Relaxed structures: HfPd2Au6

Films of HfPd2Au6 were cut with (001) or (100) faces. Each has the bulk's composition, and bare surfaces. Indices refer to the conventional cell of the ordered crystal (C2/m). The in-plane lattice was held at the bulk's, and all atoms relaxed.

HfPd2Au6 (C2/m), relaxed in PBEsol:
{"group": "C2/m", "cell": {"a": 12.303, "b": 3.969, "c": 6.485, "beta": 108.62}, "sites": [["Au", "4i", 0.109, 0, 0.6686], ["Au", "4i", 0.1649, 0.5, 0.0079], ["Au", "4i", 0.2216, 0, 0.3363], ["Hf", "2a", 0, 0, 0], ["Pd", "4i", 0.0511, 0.5, 0.3229]]}

The (001) surface of HfPd2Au6 (C2/m), 12.3 Å film, relaxed in r2SCAN:
18
Lattice="6.5356 0.0128 0 -1.2252 3.7969 0 0 0 23.2831" pbc="T T F"
Au 1.385 2.543 6.483
Au 5.272 3.797 6.518
Pd 3.943 1.272 6.589
Au 1.989 0.642 8.518
Hf 3.306 3.163 8.5
Au 5.851 1.888 8.581
Pd 3.889 1.255 10.529
Au 1.371 2.538 10.592
Au 5.251 3.791 10.62
Au -0.611 1.899 12.663
Au 3.269 3.151 12.691
Pd 1.975 0.637 12.755
Au 0.014 0.004 14.703
Au 3.875 1.25 14.765
Hf 1.333 2.526 14.783
Pd 1.922 0.62 16.694
Au 5.903 1.905 16.765
Au 3.254 3.146 16.8

The (001) surface of HfPd2Au6 (C2/m), 12.3 Å film, relaxed in PBEsol:
18
Lattice="6.4636 0.0002 0 -1.219 3.7777 0 0 0 23.2831" pbc="T T F"
Au 1.349 2.521 6.541
Pd 3.892 1.256 6.638
Au 5.212 3.767 6.57
Hf 3.263 3.138 8.535
Au 1.959 0.632 8.555
Au 5.788 1.868 8.612
Pd 3.846 1.241 10.557
Au 1.344 2.519 10.609
Au 5.199 3.763 10.631
Pd 1.95 0.629 12.726
Au 5.842 1.885 12.653
Au 3.233 3.129 12.674
Au 0.008 0.003 14.671
Au 3.838 1.238 14.728
Hf 1.314 2.51 14.748
Pd 1.904 0.614 16.645
Au 5.829 1.881 16.713
Au 3.228 3.127 16.742

The (100) surface of HfPd2Au6 (C2/m), 11.7 Å film, relaxed in r2SCAN:
18
Lattice="3.9897 0 0 0 6.5577 0 0 0 23.9956" pbc="T T F"
Au 1.995 3.243 6.667
Au 0 5.209 7.066
Au 1.995 0.587 7.724
Pd 0 2.578 8.466
Hf 1.995 4.605 9.029
Pd 0 6.497 9.639
Au 1.995 2.005 10.349
Au 0 3.99 10.957
Au 1.995 5.902 11.652
Au 0 1.262 12.343
Au 1.995 3.175 13.039
Au 0 5.159 13.646
Pd 1.995 0.667 14.357
Hf 0 2.559 14.966
Pd 1.995 4.587 15.529
Au 0 0.02 16.272
Au 1.995 1.956 16.929
Au 0 3.921 17.329

The (100) surface of HfPd2Au6 (C2/m), 11.7 Å film, relaxed in PBEsol:
18
Lattice="3.9695 0 0 0 6.4849 0 0 0 23.9956" pbc="T T F"
Au 1.985 3.196 6.718
Au 0 5.138 7.127
Au 1.985 0.574 7.776
Pd 0 2.527 8.496
Hf 1.985 4.541 9.064
Pd 0 6.428 9.679
Au 1.985 1.963 10.369
Au 0 3.93 10.975
Au 1.985 5.827 11.672
Au 0 1.258 12.324
Au 1.985 3.155 13.021
Au 0 5.122 13.627
Pd 1.985 0.657 14.317
Hf 0 2.544 14.932
Pd 1.985 4.558 15.5
Au 0 0.027 16.22
Au 1.985 1.947 16.869
Au 0 3.889 17.278
